Relaxed structures: Ga7AlAs2Sb6

One point defect at a time was put into Ga7AlAs2Sb6: Ga vacancy (site 7 of 7); Sb vacancy (site 2 of 6); Sb vacancy (site 5 of 6). The perfect cell has 32 atoms. Its lattice was held, and the atoms relaxed.

Ga7AlAs2Sb6 (Pm), relaxed in PBEsol (GPAW):
{"group": "Pm", "cell": {"a": 8.528, "b": 4.259, "c": 11.982, "beta": 90.07}, "sites": [["Al", "1a", 0.0139, 0, 0.0066], ["As", "1a", 0.2552, 0, 0.121], ["As", "1b", 0.4954, 0.5, 0.8795], ["Ga", "1a", 0.001, 0, 0.502], ["Ga", "1a", 0.4901, 0, 0.9945], ["Ga", "1a", 0.4981, 0, 0.4982], ["Ga", "1b", 0.2519, 0.5, 0.236], ["Ga", "1b", 0.2606, 0.5, 0.7565], ["Ga", "1b", 0.737, 0.5, 0.7601], ["Ga", "1b", 0.748, 0.5, 0.248], ["Sb", "1a", 0.2535, 0, 0.6287], ["Sb", "1a", 0.7458, 0, 0.6291], ["Sb", "1a", 0.7474, 0, 0.1203], ["Sb", "1b", 0.0025, 0.5, 0.8778], ["Sb", "1b", 0.0034, 0.5, 0.3709], ["Sb", "1b", 0.4963, 0.5, 0.3708]]}

A neutral Ga vacancy (site 7 of 7) in Ga7AlAs2Sb6 (Pm), 32-atom cell, relaxed in r2SCAN (VASP):
31
Lattice="0 -8.5379 0 8.5361 0 0.0021 0.003 4.269 12.0046" pbc="T T T"
As 6.332 -4.256 1.42
Sb 2.123 -4.22 1.412
Sb 2.123 -0.049 1.412
As 6.332 -0.013 1.42
Ga 6.388 -6.403 2.8
Ga 6.394 -2.134 2.815
Ga 2.114 -6.403 2.918
Ga 2.187 -2.134 3.04
Sb 4.291 -6.403 4.435
Sb 8.504 -6.403 4.467
Sb 4.37 -2.134 4.54
Sb 8.499 -2.134 4.492
Ga 4.388 -4.319 6.071
Ga 8.497 -4.275 6.089
Ga 8.497 0.006 6.089
Ga 4.388 0.05 6.071
Sb 2.201 -4.289 7.557
Sb 2.201 0.02 7.557
Sb 6.445 -4.477 7.773
Sb 6.445 0.208 7.773
Ga 2.268 -2.134 9.124
Ga 6.304 -2.134 9.063
Ga 2.247 2.134 9.187
Sb 8.313 2.134 10.254
As 4.39 2.134 10.422
Sb 8.524 -2.134 10.545
As 4.313 -2.134 10.571
Ga 4.336 0.075 11.869
Ga 4.336 4.194 11.869
Al 8.357 0.081 11.994
Al 8.357 4.188 11.994

A neutral Ga vacancy (site 7 of 7) in Ga7AlAs2Sb6 (Pm), 32-atom cell, relaxed in PBEsol (GPAW):
31
Lattice="0 -8.5182 0 8.5282 0 0.0048 0.0069 4.2591 11.9819" pbc="T T T"
Sb 2.127 -4.195 1.399
As 6.33 -4.247 1.418
Sb 2.127 -0.064 1.399
As 6.33 -0.012 1.418
Ga 6.387 -6.389 2.804
Ga 6.386 -2.13 2.82
Ga 2.111 -6.389 2.892
Ga 2.176 -2.13 3.063
Sb 4.284 -6.389 4.428
Sb 8.503 -6.389 4.462
Sb 8.473 -2.13 4.512
Sb 4.371 -2.13 4.552
Ga 4.397 -4.317 6.076
Ga 8.468 -4.276 6.098
Ga 8.468 0.017 6.098
Ga 4.397 0.058 6.076
Sb 2.195 -4.285 7.541
Sb 2.195 0.025 7.541
Sb 6.434 -4.546 7.813
Sb 6.434 0.286 7.813
Ga 6.31 -2.13 9.011
Ga 2.267 -2.13 9.102
Ga 2.239 2.13 9.181
Sb 8.271 2.13 10.195
As 4.45 2.13 10.34
As 4.32 -2.13 10.545
Sb 8.519 -2.13 10.516
Ga 4.343 0.085 11.831
Ga 4.343 4.174 11.831
Al 8.361 0.093 11.962
Al 8.361 4.167 11.962

A neutral Sb vacancy (site 2 of 6) in Ga7AlAs2Sb6 (Pm), 32-atom cell, relaxed in r2SCAN (VASP):
31
Lattice="0 -8.5379 0 8.5361 0 0.0021 0.003 4.269 12.0046" pbc="T T T"
Al 8.518 -8.458 0.125
Al 8.518 -4.349 0.125
As 6.388 -4.251 1.439
As 6.388 -0.018 1.439
Sb 2.247 -4.463 1.651
Sb 2.247 0.194 1.651
Ga 6.866 -6.403 2.574
Ga 2.177 -2.134 2.888
Ga 6.401 -2.134 2.914
Ga 2.796 -6.403 3.729
Sb 0.14 -6.403 4.529
Sb 0.016 -2.134 4.465
Sb 4.256 -2.134 4.462
Ga 4.03 -4.549 5.653
Ga 4.03 0.28 5.653
Ga 8.407 -4.258 6.069
Ga 8.407 -0.011 6.069
Sb 6.139 -4.354 7.409
Sb 6.139 0.085 7.409
Sb 2.111 -4.292 7.522
Sb 2.111 0.023 7.522
Ga 6.157 -2.134 8.912
Ga 2.234 -2.134 9.087
Ga 2.219 2.134 9.141
Ga 6.289 2.134 9.102
Sb 8.432 -2.134 10.431
As 4.279 -2.134 10.532
As 4.288 2.134 10.597
Sb 8.537 2.134 10.63
Ga 4.314 -4.245 11.965
Ga 4.314 -0.024 11.965

A neutral Sb vacancy (site 2 of 6) in Ga7AlAs2Sb6 (Pm), 32-atom cell, relaxed in PBEsol (GPAW):
31
Lattice="0 -8.5182 0 8.5282 0 0.0048 0.0069 4.2591 11.9819" pbc="T T T"
Al 8.512 -8.431 0.137
Al 8.512 -4.347 0.137
As 6.375 -4.233 1.443
As 6.375 -0.026 1.443
Sb 2.238 -4.479 1.666
Sb 2.238 0.22 1.666
Ga 6.894 -6.389 2.569
Ga 2.183 -2.13 2.881
Ga 6.398 -2.13 2.927
Ga 2.83 -6.389 3.749
Sb 0.177 -6.389 4.514
Sb 0.027 -2.13 4.459
Sb 4.254 -2.13 4.475
Ga 4.019 -4.573 5.609
Ga 4.019 0.314 5.609
Ga 8.399 -4.252 6.07
Ga 8.399 -0.007 6.07
Sb 6.116 -4.354 7.38
Sb 6.116 0.094 7.38
Sb 2.116 -4.283 7.499
Sb 2.116 0.024 7.499
Ga 6.153 -2.13 8.879
Ga 2.224 -2.13 9.066
Ga 2.22 2.13 9.12
Ga 6.298 2.13 9.092
Sb 8.418 -2.13 10.402
As 4.275 -2.13 10.512
Sb 0.011 2.13 10.61
As 4.284 2.13 10.585
Ga 4.298 -4.232 11.95
Ga 4.298 -0.027 11.95

A neutral Sb vacancy (site 5 of 6) in Ga7AlAs2Sb6 (Pm), 32-atom cell, relaxed in r2SCAN (VASP):
31
Lattice="0 -8.5379 0 8.5361 0 0.0021 0.003 4.269 12.0046" pbc="T T T"
Al 8.399 -4.269 0.108
Sb 2.071 0 1.358
As 6.318 0 1.421
Sb 2.188 -4.269 1.535
As 6.326 -4.269 1.48
Ga 6.306 -6.424 2.851
Ga 6.306 -2.114 2.851
Ga 2.259 -6.481 3.032
Ga 2.259 -2.057 3.032
Sb 8.514 -6.347 4.422
Sb 8.514 -2.191 4.422
Sb 4.381 -6.615 4.662
Sb 4.381 -1.923 4.662
Ga 0.516 0 5.725
Ga 4.285 -4.269 5.862
Ga 8.532 -4.269 6.104
Ga 4.998 0 6.84
Sb 6.306 -4.269 7.523
Sb 2.206 -4.269 7.56
Sb 2.358 0 7.617
Ga 6.071 -1.91 8.782
Ga 6.071 1.91 8.782
Ga 2.131 -2.14 9.159
Ga 2.131 2.14 9.159
Sb 8.309 -2.055 10.414
Sb 8.309 2.055 10.414
As 4.241 -2.105 10.517
As 4.241 2.105 10.517
Ga 4.33 -4.269 11.891
Al 8.283 -4.269 11.926
Ga 4.326 0 11.938

A neutral Sb vacancy (site 5 of 6) in Ga7AlAs2Sb6 (Pm), 32-atom cell, relaxed in PBEsol (GPAW):
31
Lattice="0 -8.5182 0 8.5282 0 0.0048 0.0069 4.2591 11.9819" pbc="T T T"
Al 8.401 -4.259 0.121
Sb 2.066 0 1.348
As 6.317 0 1.415
Sb 2.184 -4.259 1.55
As 6.314 -4.259 1.485
Ga 6.291 -6.413 2.853
Ga 6.291 -2.105 2.853
Ga 2.253 -6.478 3.046
Ga 2.253 -2.04 3.046
Sb 8.494 -6.325 4.42
Sb 8.494 -2.193 4.42
Sb 4.375 -6.631 4.67
Sb 4.375 -1.888 4.67
Ga 0.517 0 5.71
Ga 4.292 -4.259 5.845
Ga 8.517 -4.259 6.116
Ga 5.054 0 6.845
Sb 2.214 -4.259 7.539
Sb 6.296 -4.259 7.535
Sb 2.395 0 7.568
Ga 6.072 -1.868 8.749
Ga 6.072 1.868 8.749
Ga 2.124 -2.125 9.135
Ga 2.124 2.125 9.135
Sb 8.298 -2.04 10.383
Sb 8.298 2.04 10.383
As 4.238 -2.097 10.493
As 4.238 2.097 10.493
Ga 4.327 -4.259 11.865
Al 8.287 -4.259 11.888
Ga 4.313 0 11.922
